Crystal record: KLi2P (R3m)

The starting structure is a calculated one from the Alexandria database (agm003186958).

r2SCAN: meta-GGA DFT (VASP), gave the structure
HSE06: hybrid DFT (VASP), relaxed for itself
PBEsol: plane-wave DFT (Quantum ESPRESSO), relaxed for itself
PBEsol+D3(BJ)+SOC: plane-wave DFT (VASP), at the r2SCAN geometry

Computing times, on virtual CPUs of a shared Intel Xeon server
Method | k-points | One run
r2SCAN (VASP) | 9×9×9 | not given
PBEsol (Quantum ESPRESSO) | 9×9×9 | 3.4 min on 1 CPU
PBEsol+D3(BJ)+SOC (VASP) | 9×9×9 | not given
SCAN (VASP) | 9×9×9 | not given
MVS (VASP) | 9×9×9 | not given
B3LYP (VASP) | 4×4×4 | not given
HSE06 (VASP) | 4×4×4 | not given
RPA@r2SCAN (VASP) | n/a | not given
One run is the wall time to compute the 4-atom cell from scratch, at fixed geometry with those k-points, plus any analysis of its bands, orbitals and charges, which differs between methods. Semilocal runs correct the energies, forces and stresses of B3LYP (VASP) and HSE06 (VASP) for a coarse k-mesh, and a single run's time leaves them out. The RPA's time for a cell covers about twenty starts of its program, on the primitive cell and several k-meshes, which count as one run.

The formation energy's elemental references include orthorhombic P. The HSE06 k-mesh is coarse, which can put its gap about 0.05 eV off.

The crystal is trigonal (R3m). Its primitive cell in fractional coordinates:
a, b, c = 4.332, 4.332, 6.307 Å; α, β, γ = 110.09°, 90°, 120°
Li 0.1718 0.3435 0.5153
Li 0.479 0.9579 0.4369
P 0.8114 0.6227 0.4341
K 0.0007 0.0014 0.0022

Property | Method and value
Band gap (eV) | r2SCAN gives 0.74, HSE06 gives 1.04, PBEsol gives 0.39, PBEsol+D3(BJ)+SOC gives 0.34
Formation energy (eV/atom) | r2SCAN gives −0.653, HSE06 gives −0.593, PBEsol gives −0.534
Volume per atom (Å³) | r2SCAN gives 23.53, HSE06 gives 23.53, PBEsol gives 23.05
Bulk modulus (GPa) | PBEsol gives 24
Harmonic-mean electron mass (m_e) | r2SCAN gives 0.269, HSE06 gives 0.267, PBEsol gives 0.205
Shear modulus (GPa) | PBEsol gives 13
Highest TO phonon at Γ (cm⁻¹) | PBEsol gives 469

In r2SCAN the gap is nearly direct; the valence edge is mainly P p; the conduction edge is mainly P s and K s. The hybrid B3LYP in the program VASP disagrees on the band gap, giving 1.50 eV.

At 0 K, PBEsol finds no imaginary vibration at the zone centre. The RPA's numerical error is about 5 meV per atom in a crystal with a clear gap and 15 in one without, or at times three times that, so it doesn't resolve smaller differences. In RPA@r2SCAN (VASP), at the r2SCAN geometry, this crystal's formation energy from the elements is −0.647 eV/atom.